Relaxed structures: Cu2BiSbS2Cl4

In Cu2BiSbS2Cl4, every Cu atom was replaced by Li or Ag. Each began in the structure of Cu2BiSbS2Cl4, and the atoms and the lattice relaxed within its symmetry.

Cu2BiSbS2Cl4 (Amm2), relaxed in r2SCAN+D3(BJ) (VASP):
{"group": "Amm2", "cell": {"a": 8.431, "b": 3.921, "c": 12.876}, "sites": [["Bi", "2a", 0, 0, 0.6996], ["Cl", "4c", 0.1924, 0, 0.3436], ["Cl", "4c", 0.3127, 0, 0.6368], ["Cu", "4c", 0.2676, 0, 0.0205], ["S", "2a", 0, 0, 0.0585], ["S", "2b", 0.5, 0, 0.936], ["Sb", "2b", 0.5, 0, 0.3042]]}

Cu2BiSbS2Cl4 (Amm2), relaxed in rev-vdW-DF2 (VASP):
{"group": "Amm2", "cell": {"a": 8.448, "b": 3.962, "c": 12.83}, "sites": [["Bi", "2a", 0, 0, 0.7042], ["Cl", "4c", 0.1904, 0, 0.3449], ["Cl", "4c", 0.3144, 0, 0.6397], ["Cu", "4c", 0.2637, 0, 0.0162], ["S", "2a", 0, 0, 0.0608], ["S", "2b", 0.5, 0, 0.9342], ["Sb", "2b", 0.5, 0, 0.2993]]}

Cu2BiSbS2Cl4 (Amm2), relaxed in PBEsol+D3(BJ) (GPAW):
{"group": "Amm2", "cell": {"a": 8.34, "b": 3.883, "c": 12.233}, "sites": [["Bi", "2a", 0, 0, 0.7097], ["Cl", "4c", 0.1909, 0, 0.3471], ["Cl", "4c", 0.315, 0, 0.6384], ["Cu", "4c", 0.264, 0, 0.0173], ["S", "2a", 0, 0, 0.0597], ["S", "2b", 0.5, 0, 0.9322], ["Sb", "2b", 0.5, 0, 0.2929]]}

Cu2BiSbS2Cl4 (Amm2), relaxed in HSE06+D3 (VASP):
{"group": "Amm2", "cell": {"a": 8.438, "b": 3.914, "c": 13.207}, "sites": [["Bi", "2a", 0, 0, 0.6974], ["Cl", "4c", 0.1939, 0, 0.3417], ["Cl", "4c", 0.3122, 0, 0.6396], ["Cu", "4c", 0.2672, 0, 0.0196], ["S", "2a", 0, 0, 0.062], ["S", "2b", 0.5, 0, 0.9329], ["Sb", "2b", 0.5, 0, 0.3059]]}

Cu2BiSbS2Cl4 (Amm2), relaxed in LDA (SIESTA) (doubtful: it relaxed to a cell whose proportions differ from the given one's by over 8%):
{"group": "Amm2", "cell": {"a": 8.418, "b": 3.918, "c": 11.876}, "sites": [["Bi", "2a", 0, 0, 0.7175], ["Cl", "4c", 0.1909, 0, 0.3552], ["Cl", "4c", 0.3142, 0, 0.6383], ["Cu", "4c", 0.257, 0, 0.0083], ["S", "2a", 0, 0, 0.0623], ["S", "2b", 0.5, 0, 0.9314], ["Sb", "2b", 0.5, 0, 0.2853]]}

Li2BiSbS2Cl4 (Amm2), relaxed in rev-vdW-DF2 (VASP) (doubtful: two programs disagree under rev-vdW-DF2):
{"group": "Amm2", "cell": {"a": 9.067, "b": 3.843, "c": 12.374}, "sites": [["Bi", "2a", 0, 0, 0.7037], ["Cl", "4c", 0.2021, 0, 0.3562], ["Cl", "4c", 0.3039, 0, 0.6391], ["Li", "4c", 0.2535, 0, 0.0065], ["S", "2a", 0, 0, 0.0612], ["S", "2b", 0.5, 0, 0.9328], ["Sb", "2b", 0.5, 0, 0.2986]]}

Li2BiSbS2Cl4 (Amm2), relaxed in HSE06+D3 (VASP):
{"group": "Amm2", "cell": {"a": 9.057, "b": 3.814, "c": 12.612}, "sites": [["Bi", "2a", 0, 0, 0.6959], ["Cl", "4c", 0.2087, 0, 0.3555], ["Cl", "4c", 0.2981, 0, 0.6373], ["Li", "4c", 0.2539, 0, 0.0087], ["S", "2a", 0, 0, 0.0593], ["S", "2b", 0.5, 0, 0.9349], ["Sb", "2b", 0.5, 0, 0.3067]]}

Ag2BiSbS2Cl4 (Amm2), relaxed in rev-vdW-DF2 (VASP):
{"group": "Amm2", "cell": {"a": 8.657, "b": 3.965, "c": 13.762}, "sites": [["Ag", "4c", 0.2551, 0, 0.0033], ["Bi", "2a", 0, 0, 0.7114], ["Cl", "4c", 0.1906, 0, 0.3419], ["Cl", "4c", 0.3145, 0, 0.6564], ["S", "2a", 0, 0, 0.0797], ["S", "2b", 0.5, 0, 0.9154], ["Sb", "2b", 0.5, 0, 0.2904]]}

Ag2BiSbS2Cl4 (Amm2), relaxed in PBEsol+D3(BJ) (GPAW):
{"group": "Amm2", "cell": {"a": 8.536, "b": 3.878, "c": 13.25}, "sites": [["Ag", "4c", 0.2556, 0, 0.0036], ["Bi", "2a", 0, 0, 0.7155], ["Cl", "4c", 0.1897, 0, 0.3431], ["Cl", "4c", 0.316, 0, 0.6555], ["S", "2a", 0, 0, 0.0786], ["S", "2b", 0.5, 0, 0.9153], ["Sb", "2b", 0.5, 0, 0.2862]]}

Ag2BiSbS2Cl4 (Amm2), relaxed in HSE06+D3 (VASP):
{"group": "Amm2", "cell": {"a": 8.588, "b": 3.945, "c": 14.09}, "sites": [["Ag", "4c", 0.2582, 0, 0.0058], ["Bi", "2a", 0, 0, 0.7063], ["Cl", "4c", 0.1947, 0, 0.3398], ["Cl", "4c", 0.3119, 0, 0.6563], ["S", "2a", 0, 0, 0.0813], ["S", "2b", 0.5, 0, 0.9133], ["Sb", "2b", 0.5, 0, 0.2954]]}

Ag2BiSbS2Cl4 (Amm2), relaxed in LDA (SIESTA):
{"group": "Amm2", "cell": {"a": 8.63, "b": 3.897, "c": 12.946}, "sites": [["Ag", "4c", 0.2537, 0, 0.0023], ["Bi", "2a", 0, 0, 0.721], ["Cl", "4c", 0.1895, 0, 0.346], ["Cl", "4c", 0.3155, 0, 0.6536], ["S", "2a", 0, 0, 0.079], ["S", "2b", 0.5, 0, 0.9155], ["Sb", "2b", 0.5, 0, 0.2808]]}
